Computed properties of TiHfW2N4 (Pmm2)

This crystal was built from TiNbW2N4 (Pmm2; itself made from WN by substitution) by replacing Nb by Hf.

r2SCAN: meta-GGA DFT (our DFT code), gave the structure
HSE06: hybrid DFT (our DFT code), at the r2SCAN geometry
PBEsol: plane-wave DFT (our DFT code), relaxed for itself
MACE-MPA-0: machine-learned potential, relaxed for itself

Computing times, on virtual CPUs of a shared AMD EPYC server
Method | k-points | One run
r2SCAN (our DFT code) | 14×14×4 | 2.1 min on 2 CPUs
PBEsol (our DFT code) | 14×14×4 | 2.8 min on 1 CPU
rSCAN (VASP) | 14×14×4 | not given
HSE06 (our DFT code) | 11×11×3 | 62 s on 8 CPUs
MACE-MPA-0 | n/a | under 1 s on 1 CPU
PBEsol+DMFT (w2dynamics) | 14×14×4 | not given
One run is the wall time to compute the 8-atom cell from scratch, at fixed geometry with those k-points, plus any analysis of its bands, orbitals and charges, which differs between methods. DMFT's k-points and times are for primitive cells, which can have fewer atoms, and one run covers its bands and all the iterations of its loop.

HSE06 tends to make a metal's bands too wide and its moments too large, so a GGA is often nearer to measurement. The density of states is a broadened average over interpolated bands, and can be 20% or more from the value at the Fermi level itself. The spins were started parallel, and another order may lie lower.

Property | Method and value
Formation energy (eV/atom) | r2SCAN gives −1.019, PBEsol gives −1.055, MACE-MPA-0 gives −0.829
Spin moment per atom (μB) | r2SCAN gives 0.04, HSE06 gives 0.04, PBEsol gives 0.03
Volume per atom (Å³) | r2SCAN gives 10.44, PBEsol gives 10.28, MACE-MPA-0 gives 10.35
Bulk modulus (GPa) | PBEsol gives 332, MACE-MPA-0 gives 325
Density of states at E_F (states/eV per atom) | r2SCAN gives 0.24, HSE06 gives 0.17, PBEsol gives 0.31
Shear modulus (GPa) | PBEsol gives 220, MACE-MPA-0 gives 138
Debye temperature from elasticity (K) | PBEsol gives 621, MACE-MPA-0 gives 497
Highest phonon at Γ (cm⁻¹) | PBEsol gives 618, MACE-MPA-0 gives 534

It has no band gap in r2SCAN, and the states at the Fermi level are mainly W d and Ti d. It has none in HSE06 either. Dynamical mean-field theory (PBEsol+DMFT in w2dynamics; U = 4.6 eV and J = 0.57 eV on Ti d; a static U of 6 eV on N p) describes the paramagnet at 600 K. Such results depend on U and J, and some true Mott insulators stay metals. The paramagnet is a Fermi liquid. It has a mass enhancement of 1.1 and no large unscreened d moment.

At 0 K, PBEsol finds no imaginary vibration at the zone centre.

The crystal is orthorhombic (Pmm2). Its primitive cell in fractional coordinates:
a, b, c = 2.925, 2.839, 10.056 Å; α, β, γ = 90°, 90°, 90°
N 0.5 0 0.9105
N 0 0 0.6583
N 0.5 0 0.4225
N 0 0 0.1752
Ti 0.5 0.5 0.7426
Hf 0 0.5 0.9968
W 0 0.5 0.5023
W 0.5 0.5 0.2585